Computed properties of Ti4Ru2C3N3 (Pm)

Ti4Ru2C3N3 was built from Ti4Nb2C3N3 (Pm; itself made from TiN by substitution) by replacing Nb by Ru.

Structure relaxed by PBEsol in the program Quantum ESPRESSO. Relaxed separately: the machine-learned potential PET-MAD-S 1.6 and PBE (VASP).

Computing times, on virtual CPUs of a shared server
Method | k-points | One run
PBEsol (Quantum ESPRESSO) | 6×10×4 | 2.5 min on 8 CPUs
PBE (VASP) | 6×10×4 | not given
PET-MAD-S 1.6 | n/a | under 1 s on 1 CPU
One run is the wall time to compute the 12-atom cell from scratch, at fixed geometry with those k-points, plus any analysis of its bands, orbitals and charges, which differs between methods.

The density of states is a broadened average over interpolated bands, and can be 20% or more from the value at the Fermi level itself. The orbitals' densities at the program's own Fermi level add up to more than the PBEsol density of states. Two such values in three are over 10% too low, and some by half. The formation energy's elemental references include diamond-cubic C.

Monoclinic, Pm (No. 6), with a = 5.275 Å, b = 3.073 Å, c = 7.186 Å, β = 90.4°
C 1a (0.003, 0, 0.500), 1b (0.501, 1/2, 0.499), 1b (0.167, 1/2, 0.149)
N 1a (0.330, 0, 0.835), 1a (0.658, 0, 0.163), 1b (0.842, 1/2, 0.819)
Ti 1a (0.672, 0, 0.681), 1a (0.338, 0, 0.329), 1b (0.170, 1/2, 0.672), 1b (0.835, 1/2, 0.330)
Ru 1a (0.989, 0, 0.038), 1b (0.494, 1/2, 0.987)

Property | PBEsol | PET-MAD-S 1.6 | PBE
Formation energy (eV/atom) | −0.717 | −0.807 | −0.603
Volume per atom (Å³) | 9.71 | 10.05 | 10.09
Bulk modulus (GPa) | n/a | 246 | n/a
Density of states within 0.4 eV of E_F (states/eV per atom) | 0.36 | n/a | 0.37

It has no band gap in PBEsol, and the states at the Fermi level are mainly Ru d and Ti d.

At 0 K, PET-MAD-S 1.6 finds no imaginary vibration in a supercell of 48 atoms.